Relaxed structures: Ca2Pd6Ga

A uniaxial stress strained Ca2Pd6Ga along [100]. Positive strain is tensile. Indices refer to the conventional cell of the ordered crystal (C2/m). The atoms and the rest of the lattice relaxed, so that the only stress is the imposed one.

Ca2Pd6Ga (C2/m), -2% uniaxial strain along [100], relaxed in r2SCAN:
{"group": "C2/m", "cell": {"a": 9.514, "b": 5.694, "c": 6.143, "beta": 104.1}, "sites": [["Ca", "4i", 0.1441, 0.5, 0.8442], ["Ga", "2a", 0, 0, 0], ["Pd", "4i", 0.1199, 0, 0.6887], ["Pd", "8j", 0.1332, 0.2568, 0.3163]]}

Ca2Pd6Ga (C2/m), -2% uniaxial strain along [100], relaxed in PBEsol:
{"group": "C2/m", "cell": {"a": 9.423, "b": 5.66, "c": 6.093, "beta": 103.99}, "sites": [["Ca", "4i", 0.1449, 0.5, 0.8438], ["Ga", "2a", 0, 0, 0], ["Pd", "4i", 0.1207, 0, 0.6879], ["Pd", "8j", 0.1324, 0.2578, 0.3185]]}

Ca2Pd6Ga (C2/m), -2% uniaxial strain along [100], relaxed in HSE06:
{"group": "C2/m", "cell": {"a": 9.657, "b": 5.776, "c": 6.047, "beta": 104.59}, "sites": [["Ca", "4i", 0.1427, 0.5, 0.8349], ["Ga", "2a", 0, 0, 0], ["Pd", "4i", 0.1216, 0, 0.6926], ["Pd", "8j", 0.1325, 0.2573, 0.3128]]}

Ca2Pd6Ga (C2/m), -1% uniaxial strain along [100], relaxed in r2SCAN:
{"group": "C2/m", "cell": {"a": 9.611, "b": 5.677, "c": 6.126, "beta": 104.37}, "sites": [["Ca", "4i", 0.1432, 0.5, 0.8425], ["Ga", "2a", 0, 0, 0], ["Pd", "4i", 0.1193, 0, 0.6888], ["Pd", "8j", 0.1342, 0.2569, 0.3155]]}

Ca2Pd6Ga (C2/m), -1% uniaxial strain along [100], relaxed in PBEsol:
{"group": "C2/m", "cell": {"a": 9.519, "b": 5.644, "c": 6.076, "beta": 104.28}, "sites": [["Ca", "4i", 0.144, 0.5, 0.842], ["Ga", "2a", 0, 0, 0], ["Pd", "4i", 0.1201, 0, 0.688], ["Pd", "8j", 0.1334, 0.2579, 0.3175]]}

Ca2Pd6Ga (C2/m), -1% uniaxial strain along [100], relaxed in HSE06:
{"group": "C2/m", "cell": {"a": 9.756, "b": 5.762, "c": 6.028, "beta": 104.9}, "sites": [["Ca", "4i", 0.142, 0.5, 0.8331], ["Ga", "2a", 0, 0, 0], ["Pd", "4i", 0.1211, 0, 0.6929], ["Pd", "8j", 0.1334, 0.2575, 0.3118]]}

Ca2Pd6Ga (C2/m), +1% uniaxial strain along [100], relaxed in r2SCAN:
{"group": "C2/m", "cell": {"a": 9.805, "b": 5.652, "c": 6.084, "beta": 104.88}, "sites": [["Ca", "4i", 0.1416, 0.5, 0.8385], ["Ga", "2a", 0, 0, 0], ["Pd", "4i", 0.1184, 0, 0.6892], ["Pd", "8j", 0.1358, 0.2571, 0.3137]]}

Ca2Pd6Ga (C2/m), +1% uniaxial strain along [100], relaxed in PBEsol:
{"group": "C2/m", "cell": {"a": 9.711, "b": 5.619, "c": 6.036, "beta": 104.82}, "sites": [["Ca", "4i", 0.1421, 0.5, 0.838], ["Ga", "2a", 0, 0, 0], ["Pd", "4i", 0.119, 0, 0.6883], ["Pd", "8j", 0.1353, 0.258, 0.3156]]}

Ca2Pd6Ga (C2/m), +1% uniaxial strain along [100], relaxed in HSE06:
{"group": "C2/m", "cell": {"a": 9.953, "b": 5.746, "c": 5.978, "beta": 105.51}, "sites": [["Ca", "4i", 0.1404, 0.5, 0.8289], ["Ga", "2a", 0, 0, 0], ["Pd", "4i", 0.1205, 0, 0.6938], ["Pd", "8j", 0.135, 0.258, 0.3097]]}

Ca2Pd6Ga (C2/m), +2% uniaxial strain along [100], relaxed in r2SCAN:
{"group": "C2/m", "cell": {"a": 9.902, "b": 5.642, "c": 6.06, "beta": 105.12}, "sites": [["Ca", "4i", 0.1407, 0.5, 0.8365], ["Ga", "2a", 0, 0, 0], ["Pd", "4i", 0.1181, 0, 0.6894], ["Pd", "8j", 0.1367, 0.2573, 0.3128]]}

Ca2Pd6Ga (C2/m), +2% uniaxial strain along [100], relaxed in PBEsol:
{"group": "C2/m", "cell": {"a": 9.807, "b": 5.61, "c": 6.013, "beta": 105.08}, "sites": [["Ca", "4i", 0.1412, 0.5, 0.8359], ["Ga", "2a", 0, 0, 0], ["Pd", "4i", 0.1187, 0, 0.6885], ["Pd", "8j", 0.1362, 0.2581, 0.3146]]}

Ca2Pd6Ga (C2/m), +2% uniaxial strain along [100], relaxed in HSE06:
{"group": "C2/m", "cell": {"a": 10.051, "b": 5.741, "c": 5.95, "beta": 105.83}, "sites": [["Ca", "4i", 0.1397, 0.5, 0.8266], ["Ga", "2a", 0, 0, 0], ["Pd", "4i", 0.1205, 0, 0.6944], ["Pd", "8j", 0.1358, 0.2584, 0.3086]]}

Ca2Pd6Ga (C2/m), +2% uniaxial strain along [100], relaxed in HISS:
{"group": "C2/m", "cell": {"a": 10.127, "b": 5.771, "c": 5.887, "beta": 106.27}, "sites": [["Ca", "4i", 0.1392, 0.5, 0.8222], ["Ga", "2a", 0, 0, 0], ["Pd", "4i", 0.121, 0, 0.6973], ["Pd", "8j", 0.1357, 0.2587, 0.3057]]}

Ca2Pd6Ga (C2/m), +2% uniaxial strain along [100], other dimensions held, relaxed in r2SCAN:
{"group": "C2/m", "cell": {"a": 9.902, "b": 5.663, "c": 6.114, "beta": 104.9}, "sites": [["Ca", "4i", 0.1407, 0.5, 0.8379], ["Ga", "2a", 0, 0, 0], ["Pd", "4i", 0.1174, 0, 0.6884], ["Pd", "8j", 0.1369, 0.2565, 0.3131]]}

Ca2Pd6Ga (C2/m), +2% uniaxial strain along [100], other dimensions held, relaxed in PBEsol:
{"group": "C2/m", "cell": {"a": 9.807, "b": 5.631, "c": 6.065, "beta": 104.83}, "sites": [["Ca", "4i", 0.1413, 0.5, 0.837], ["Ga", "2a", 0, 0, 0], ["Pd", "4i", 0.118, 0, 0.6874], ["Pd", "8j", 0.1364, 0.2574, 0.315]]}

Ca2Pd6Ga (C2/m), +2% uniaxial strain along [100], other dimensions held, relaxed in HSE06:
{"group": "C2/m", "cell": {"a": 10.051, "b": 5.751, "c": 6.015, "beta": 105.49}, "sites": [["Ca", "4i", 0.1397, 0.5, 0.8287], ["Ga", "2a", 0, 0, 0], ["Pd", "4i", 0.1195, 0, 0.6931], ["Pd", "8j", 0.1361, 0.2571, 0.3092]]}
